Relaxed structures: BaCrS2

In BaCrS2, every Ba atom was replaced by Ca, Sr or Pb. Each began in the structure of BaCrS2, and the atoms and the lattice relaxed within its symmetry.

CaCrS2 (P4/nmm), spin-polarized, unstable to distortion according to a learned potential, relaxed in LDA (Quantum ESPRESSO):
{"group": "P4/nmm", "origin": 2, "cell": {"a": 4.261, "c": 8.321}, "sites": [["Ca", "2c", 0.25, 0.25, 0.3124], ["Cr", "2c", 0.25, 0.25, 0.9068], ["S", "2a", 0.25, 0.75, 0], ["S", "2c", 0.25, 0.25, 0.637]]}

CaCrS2 (P4/nmm), spin-polarized, unstable to distortion according to a learned potential, relaxed in r2SCAN (VASP):
{"group": "P4/nmm", "origin": 2, "cell": {"a": 4.456, "c": 8.782}, "sites": [["Ca", "2c", 0.25, 0.25, 0.3281], ["Cr", "2c", 0.25, 0.25, 0.912], ["S", "2a", 0.25, 0.75, 0], ["S", "2c", 0.25, 0.25, 0.6381]]}

SrCrS2 (P4/nmm), spin-polarized, unstable to distortion according to a learned potential, relaxed in LDA (Quantum ESPRESSO):
{"group": "P4/nmm", "origin": 2, "cell": {"a": 4.361, "c": 8.575}, "sites": [["Cr", "2c", 0.25, 0.25, 0.9121], ["S", "2a", 0.25, 0.75, 0], ["S", "2c", 0.25, 0.25, 0.6453], ["Sr", "2c", 0.25, 0.25, 0.3101]]}

SrCrS2 (P4/nmm), spin-polarized, unstable to distortion according to a learned potential, relaxed in r2SCAN (VASP):
{"group": "P4/nmm", "origin": 2, "cell": {"a": 4.522, "c": 8.957}, "sites": [["Cr", "2c", 0.25, 0.25, 0.9136], ["S", "2a", 0.25, 0.75, 0], ["S", "2c", 0.25, 0.25, 0.6446], ["Sr", "2c", 0.25, 0.25, 0.3183]]}

PbCrS2 (P4/nmm), spin-polarized, unstable to distortion according to a learned potential, relaxed in LDA (Quantum ESPRESSO):
{"group": "P4/nmm", "origin": 2, "cell": {"a": 4.342, "c": 8.544}, "sites": [["Cr", "2c", 0.25, 0.25, 0.9144], ["Pb", "2c", 0.25, 0.25, 0.3156], ["S", "2a", 0.25, 0.75, 0], ["S", "2c", 0.25, 0.25, 0.6462]]}

PbCrS2 (P4/nmm), spin-polarized, unstable to distortion according to a learned potential, relaxed in r2SCAN (VASP):
{"group": "P4/nmm", "origin": 2, "cell": {"a": 4.509, "c": 8.987}, "sites": [["Cr", "2c", 0.25, 0.25, 0.9194], ["Pb", "2c", 0.25, 0.25, 0.3365], ["S", "2a", 0.25, 0.75, 0], ["S", "2c", 0.25, 0.25, 0.639]]}

SrCrS2 (P4/nmm), held on the lattice of BaCrS2, spin-polarized, relaxed in PBEsol (VASP):
{"group": "P4/nmm", "origin": 2, "cell": {"a": 4.534, "c": 8.935}, "sites": [["Cr", "2c", 0.25, 0.25, 0.9138], ["S", "2a", 0.25, 0.75, 0], ["S", "2c", 0.25, 0.25, 0.6473], ["Sr", "2c", 0.25, 0.25, 0.3172]]}

SrCrS2 (P4/nmm), held on the lattice of BaCrS2, spin-polarized, relaxed in LDA (Quantum ESPRESSO):
{"group": "P4/nmm", "origin": 2, "cell": {"a": 4.481, "c": 8.814}, "sites": [["Cr", "2c", 0.25, 0.25, 0.916], ["S", "2a", 0.25, 0.75, 0], ["S", "2c", 0.25, 0.25, 0.6496], ["Sr", "2c", 0.25, 0.25, 0.3154]]}

SrCrS2 (P4/nmm), held on the lattice of BaCrS2, spin-polarized, relaxed in r2SCAN (VASP):
{"group": "P4/nmm", "origin": 2, "cell": {"a": 4.616, "c": 9.151}, "sites": [["Cr", "2c", 0.25, 0.25, 0.9173], ["S", "2a", 0.25, 0.75, 0], ["S", "2c", 0.25, 0.25, 0.6477], ["Sr", "2c", 0.25, 0.25, 0.3235]]}
